Relaxed structures: Ni2GaO4

In Ni2GaO4, one Ni atom in 8 was replaced by Co, Cu or Pt. All runs used one cell of 28 atoms, in which the atoms and the lattice relaxed.

Ni2GaO4 (I41/amd), spin-polarized, relaxed in r2SCAN:
{"group": "I4_1/amd", "origin": 2, "cell": {"a": 5.795, "c": 8.182}, "sites": [["Ga", "4a", 0, 0.25, 0.875], ["Ni", "8d", 0, 0, 0.5], ["O", "16h", 0, 0.0137, 0.2571]]}

Ni2GaO4 (I41/amd), spin-polarized, relaxed in PBEsol:
{"group": "I4_1/amd", "origin": 2, "cell": {"a": 5.775, "c": 8.163}, "sites": [["Ga", "4a", 0, 0.25, 0.875], ["Ni", "8d", 0, 0, 0.5], ["O", "16h", 0, 0.0161, 0.2581]]}

Co substituting for Ni in Ni2GaO4 (I41/amd), 1 in 8, spin-polarized, relaxed in r2SCAN:
{"group": "P2/m", "cell": {"a": 5.79, "b": 5.754, "c": 8.206, "beta": 90.41}, "sites": [["Co", "1a", 0, 0, 0], ["Ga", "2m", 0.2545, 0, 0.3707], ["Ga", "2n", 0.2403, 0.5, 0.1265], ["Ni", "1d", 0.5, 0, 0], ["Ni", "1f", 0, 0.5, 0.5], ["Ni", "1h", 0.5, 0.5, 0.5], ["Ni", "4o", 0.2511, 0.2501, 0.7506], ["O", "2m", 0.0068, 0, 0.7669], ["O", "2m", 0.4796, 0, 0.7603], ["O", "2n", 0.0225, 0.5, 0.7406], ["O", "2n", 0.4919, 0.5, 0.7499], ["O", "4o", 0.2361, 0.2312, 0.9966], ["O", "4o", 0.2515, 0.2624, 0.5037]]}

Co substituting for Ni in Ni2GaO4 (I41/amd), 1 in 8, spin-polarized, relaxed in PBEsol:
{"group": "P2/m", "cell": {"a": 5.78, "b": 5.744, "c": 8.171, "beta": 90.42}, "sites": [["Co", "1a", 0, 0, 0], ["Ga", "2m", 0.2551, 0, 0.3709], ["Ga", "2n", 0.2395, 0.5, 0.127], ["Ni", "1d", 0.5, 0, 0], ["Ni", "1f", 0, 0.5, 0.5], ["Ni", "1h", 0.5, 0.5, 0.5], ["Ni", "4o", 0.2513, 0.2499, 0.7503], ["O", "2m", 0.009, 0, 0.7673], ["O", "2m", 0.4774, 0, 0.7622], ["O", "2n", 0.0253, 0.5, 0.7397], ["O", "2n", 0.4905, 0.5, 0.7481], ["O", "4o", 0.2365, 0.2291, 0.9955], ["O", "4o", 0.2522, 0.2644, 0.505]]}

Co substituting for Ni in Ni2GaO4 (I41/amd), 1 in 8, spin-polarized, relaxed in HISS:
{"group": "P2/m", "cell": {"a": 5.744, "b": 5.696, "c": 8.249, "beta": 90.99}, "sites": [["Co", "1a", 0, 0, 0], ["Ga", "2m", 0.2635, 0, 0.3707], ["Ga", "2n", 0.2378, 0.5, 0.1237], ["Ni", "1d", 0.5, 0, 0], ["Ni", "1f", 0, 0.5, 0.5], ["Ni", "1h", 0.5, 0.5, 0.5], ["Ni", "4o", 0.2499, 0.2524, 0.7521], ["O", "2m", 0.0009, 0, 0.7643], ["O", "2m", 0.47, 0, 0.7542], ["O", "2n", 0.0223, 0.5, 0.7451], ["O", "2n", 0.4941, 0.5, 0.7496], ["O", "4o", 0.2345, 0.2333, 0.9966], ["O", "4o", 0.2672, 0.2658, 0.5023]]}

Cu substituting for Ni in Ni2GaO4 (I41/amd), 1 in 8, spin-polarized, relaxed in r2SCAN (doubtful):
{"group": "P2/m", "cell": {"a": 5.794, "b": 5.79, "c": 8.221, "beta": 90.05}, "sites": [["Cu", "1a", 0, 0, 0], ["Ga", "2m", 0.2519, 0, 0.3747], ["Ga", "2n", 0.2476, 0.5, 0.1261], ["Ni", "1d", 0.5, 0, 0], ["Ni", "1f", 0, 0.5, 0.5], ["Ni", "1h", 0.5, 0.5, 0.5], ["Ni", "4o", 0.2512, 0.2506, 0.7495], ["O", "2m", 0.0126, 0, 0.7563], ["O", "2m", 0.4837, 0, 0.7573], ["O", "2n", 0.017, 0.5, 0.7413], ["O", "2n", 0.4886, 0.5, 0.7442], ["O", "4o", 0.248, 0.2373, 0.9938], ["O", "4o", 0.2513, 0.2644, 0.5055]]}

Cu substituting for Ni in Ni2GaO4 (I41/amd), 1 in 8, spin-polarized, relaxed in PBEsol (doubtful):
{"group": "P2/m", "cell": {"a": 5.781, "b": 5.79, "c": 8.174, "beta": 90.22}, "sites": [["Cu", "1c", 0, 0, 0.5], ["Ga", "2m", 0.2483, 0, 0.1232], ["Ga", "2n", 0.2542, 0.5, 0.3759], ["Ni", "1b", 0, 0.5, 0], ["Ni", "1e", 0.5, 0.5, 0], ["Ni", "1g", 0.5, 0, 0.5], ["Ni", "4o", 0.2504, 0.2506, 0.751], ["O", "2m", 0.0194, 0, 0.7478], ["O", "2m", 0.4854, 0, 0.743], ["O", "2n", 0.0142, 0.5, 0.7569], ["O", "2n", 0.4826, 0.5, 0.7602], ["O", "4o", 0.251, 0.2676, 0.9916], ["O", "4o", 0.2573, 0.236, 0.5098]]}

Pt substituting for Ni in Ni2GaO4 (I41/amd), 1 in 8, spin-polarized, relaxed in r2SCAN:
{"group": "P2/m", "cell": {"a": 5.872, "b": 5.811, "c": 8.286, "beta": 90.6}, "sites": [["Ga", "2m", 0.2572, 0, 0.3753], ["Ga", "2n", 0.2397, 0.5, 0.1359], ["Ni", "1d", 0.5, 0, 0], ["Ni", "1f", 0, 0.5, 0.5], ["Ni", "1h", 0.5, 0.5, 0.5], ["Ni", "4o", 0.2586, 0.252, 0.746], ["O", "2m", 0.0107, 0, 0.7572], ["O", "2m", 0.4858, 0, 0.7564], ["O", "2n", 0.0212, 0.5, 0.7367], ["O", "2n", 0.494, 0.5, 0.7467], ["O", "4o", 0.2445, 0.2416, 0.9962], ["O", "4o", 0.2501, 0.2645, 0.502], ["Pt", "1a", 0, 0, 0]]}

Pt substituting for Ni in Ni2GaO4 (I41/amd), 1 in 8, spin-polarized, relaxed in PBEsol:
{"group": "P2/m", "cell": {"a": 5.857, "b": 5.791, "c": 8.265, "beta": 90.7}, "sites": [["Ga", "2m", 0.2584, 0, 0.3753], ["Ga", "2n", 0.2387, 0.5, 0.1361], ["Ni", "1d", 0.5, 0, 0], ["Ni", "1f", 0, 0.5, 0.5], ["Ni", "1h", 0.5, 0.5, 0.5], ["Ni", "4o", 0.2586, 0.252, 0.7458], ["O", "2m", 0.0127, 0, 0.7569], ["O", "2m", 0.4828, 0, 0.7583], ["O", "2n", 0.0249, 0.5, 0.7369], ["O", "2n", 0.4926, 0.5, 0.7446], ["O", "4o", 0.2462, 0.2402, 0.9949], ["O", "4o", 0.2516, 0.2667, 0.5033], ["Pt", "1a", 0, 0, 0]]}
